Relaxed structures: MgZn4O5

One point defect at a time was put into MgZn4O5: O vacancy (site 1 of 3); Mg vacancy. The perfect cell has 40 atoms. Its lattice was held, and the atoms relaxed.

MgZn4O5 (R-3m), relaxed in r2SCAN (VASP):
{"group": "R-3m", "cell": {"a": 3.015, "c": 36.878}, "sites": [["Mg", "3b", 0, 0, 0.5], ["O", "3a", 0, 0, 0], ["O", "6c", 0, 0, 0.1986], ["O", "6c", 0, 0, 0.4006], ["Zn", "6c", 0, 0, 0.1008], ["Zn", "6c", 0, 0, 0.2997]]}

MgZn4O5 (R-3m), relaxed in PBEsol (Quantum ESPRESSO):
{"group": "R-3m", "cell": {"a": 3.012, "c": 36.796}, "sites": [["Mg", "3b", 0, 0, 0.5], ["O", "3a", 0, 0, 0], ["O", "6c", 0, 0, 0.1988], ["O", "6c", 0, 0, 0.4004], ["Zn", "6c", 0, 0, 0.1006], ["Zn", "6c", 0, 0, 0.2998]]}

A neutral O vacancy (site 1 of 3) in MgZn4O5 (R-3m), 40-atom cell, relaxed in r2SCAN (VASP):
{"group": "R3m", "cell": {"a": 6.029, "c": 36.878}, "sites": [["Mg", "3a", 0, 0, 0.4989], ["Mg", "9b", 0.1719, 0.3438, 0.8341], ["O", "3a", 0, 0, 0.1993], ["O", "3a", 0, 0, 0.4022], ["O", "3a", 0, 0, 0.5988], ["O", "3a", 0, 0, 0.9992], ["O", "9b", 0.0004, 0.5002, 0.5989], ["O", "9b", 0.0009, 0.5005, 0.9995], ["O", "9b", 0.0037, 0.5019, 0.8016], ["O", "9b", 0.1682, 0.3364, 0.5308], ["O", "9b", 0.1682, 0.3364, 0.7325], ["Zn", "3a", 0, 0, 0.0997], ["Zn", "3a", 0, 0, 0.2997], ["Zn", "3a", 0, 0, 0.6999], ["Zn", "3a", 0, 0, 0.8992], ["Zn", "9b", 0.1675, 0.335, 0.2331], ["Zn", "9b", 0.168, 0.3359, 0.6336], ["Zn", "9b", 0.1692, 0.3383, 0.0342], ["Zn", "9b", 0.178, 0.356, 0.4356]]}

A neutral O vacancy (site 1 of 3) in MgZn4O5 (R-3m), 40-atom cell, relaxed in PBEsol (Quantum ESPRESSO):
{"group": "R3m", "cell": {"a": 6.024, "c": 36.796}, "sites": [["Mg", "3a", 0, 0, 0.499], ["Mg", "9b", 0.1713, 0.3426, 0.8341], ["O", "3a", 0, 0, 0.1995], ["O", "3a", 0, 0, 0.4023], ["O", "3a", 0, 0, 0.599], ["O", "3a", 0, 0, 0.9993], ["O", "9b", 0.0003, 0.5002, 0.599], ["O", "9b", 0.001, 0.5005, 0.9995], ["O", "9b", 0.0035, 0.5017, 0.8013], ["O", "9b", 0.168, 0.3361, 0.5311], ["O", "9b", 0.1682, 0.3363, 0.7324], ["Zn", "3a", 0, 0, 0.0997], ["Zn", "3a", 0, 0, 0.2998], ["Zn", "3a", 0, 0, 0.6998], ["Zn", "3a", 0, 0, 0.8994], ["Zn", "9b", 0.1675, 0.335, 0.2332], ["Zn", "9b", 0.1679, 0.3358, 0.6336], ["Zn", "9b", 0.1691, 0.3381, 0.0341], ["Zn", "9b", 0.1777, 0.3553, 0.4353]]}

A neutral Mg vacancy in MgZn4O5 (R-3m), 40-atom cell, relaxed in r2SCAN (VASP):
{"group": "R-3m", "cell": {"a": 6.029, "c": 36.878}, "sites": [["Mg", "9e", 0, 0.5, 0], ["O", "3b", 0, 0, 0.5], ["O", "6c", 0, 0, 0.0998], ["O", "6c", 0, 0, 0.3016], ["O", "9d", 0, 0.5, 0.5], ["O", "18h", 0.0026, 0.5013, 0.8997], ["O", "18h", 0.0204, 0.5102, 0.2985], ["Zn", "6c", 0, 0, 0.2012], ["Zn", "6c", 0, 0, 0.4006], ["Zn", "18h", 0.0014, 0.5007, 0.7994], ["Zn", "18h", 0.0099, 0.5049, 0.6037]]}

A neutral Mg vacancy in MgZn4O5 (R-3m), 40-atom cell, relaxed in PBEsol (Quantum ESPRESSO):
{"group": "R-3m", "cell": {"a": 6.024, "c": 36.796}, "sites": [["Mg", "9e", 0, 0.5, 0], ["O", "3b", 0, 0, 0.5], ["O", "6c", 0, 0, 0.1001], ["O", "6c", 0, 0, 0.3013], ["O", "9d", 0, 0.5, 0.5], ["O", "18h", 0.003, 0.5015, 0.8995], ["O", "18h", 0.0194, 0.5097, 0.2983], ["Zn", "6c", 0, 0, 0.2011], ["Zn", "6c", 0, 0, 0.4006], ["Zn", "18h", 0.0013, 0.5006, 0.7995], ["Zn", "18h", 0.01, 0.505, 0.6034]]}
